Crystal record: TiNb2V (F-43m)

The starting structure is a calculated one from the Open Quantum Materials Database.

Structure relaxed by r2SCAN in our DFT code. Relaxed separately: the hybrid HSE06 (our DFT code).

Computing times, on virtual CPUs of a shared AMD EPYC server
Method | k-points | One run
r2SCAN (our DFT code) | 11×11×11 | 33 s on 1 CPU
r2SCAN (VASP) | 11×11×11 | not given
r2SCAN (our DFT code, second run) | 11×11×11 | 16 s on 1 CPU
OFR2 (VASP) | 11×11×11 | not given
HSE12s (our DFT code) | 9×9×9 | 38 s on 4 CPUs
HSE06 (our DFT code) | 9×9×9 | 37 s on 4 CPUs
PBEsol+DMFT (w2dynamics) | 16×16×16 | not given
One run is the wall time to compute the 4-atom cell from scratch, at fixed geometry with those k-points, plus any analysis of its bands, orbitals and charges, which differs between methods. DMFT's k-points and times are for primitive cells, which can have fewer atoms, and one run covers its bands and all the iterations of its loop.

The plasma energy is the unscreened one, from the bands' slopes on the Fermi surface, which was sampled on a fine grid of its own, and not on the k-mesh. It is not the plasmon's energy, which is shifted by transitions between bands. Among metals that have been measured, Drude fits to optical data mostly come within 10% of such values for simple and noble metals. They are up to about 40% lower for transition metals and their compounds, and lower still for strongly correlated ones. The product ρλ of resistivity and mean free path follows from the Fermi surface alone, which was sampled on a fine grid of its own, and not on the k-mesh. It assumes one mean free path λ for all electrons, and gives neither ρ nor λ by itself. The smaller it is, the less resistivity a thin film's or wire's surfaces add. As a guide to real films it is rough: among metals that have been measured, fits to resistivity against thickness match it for some, and are larger for most, at times tenfold. HSE06 tends to make a metal's bands too wide and its moments too large, so a GGA is often nearer to measurement.

Formation energy (eV/atom): r2SCAN gives 0.092, HSE06 gives 0.134
Volume per atom (Å³): r2SCAN gives 16.59, HSE06 gives 16.39
Drude plasma energy (mean over directions), in eV: r2SCAN gives 6.84
Resistivity times mean free path, ρλ (mean over directions), in 10⁻¹⁶ Ω m²: r2SCAN gives 4.29

It has no band gap in r2SCAN, and the states at the Fermi level are mainly V d, Nb d and Ti d. It has none in HSE12s or HSE06 either. Dynamical mean-field theory (PBEsol+DMFT in w2dynamics; U = 3 eV and J = 0.48 eV on Nb d; U = 3.7 eV and J = 0.57 eV on Ti d; U = 4.9 eV and J = 0.64 eV on V d) describes the paramagnet at 600 K. Such results depend on U and J. The paramagnet is a Fermi liquid. It has a mass enhancement of 1.4 and unscreened d moments of up to 0.9 μB.

At 0 K, PBEsol in our DFT code finds an imaginary vibration in a supercell of 256 atoms, which may only come from too few k-points. In r2SCAN it is unstable against its elements.

The crystal is cubic (F-43m). Its primitive cell in extended XYZ format, in Å:
4
Lattice="0 3.2137 3.2137 3.2137 0 3.2137 3.2137 3.2137 0" pbc="T T T"
Ti 0 0 0
V 1.607 1.607 1.607
Nb 3.214 3.214 3.214
Nb 4.821 4.821 4.821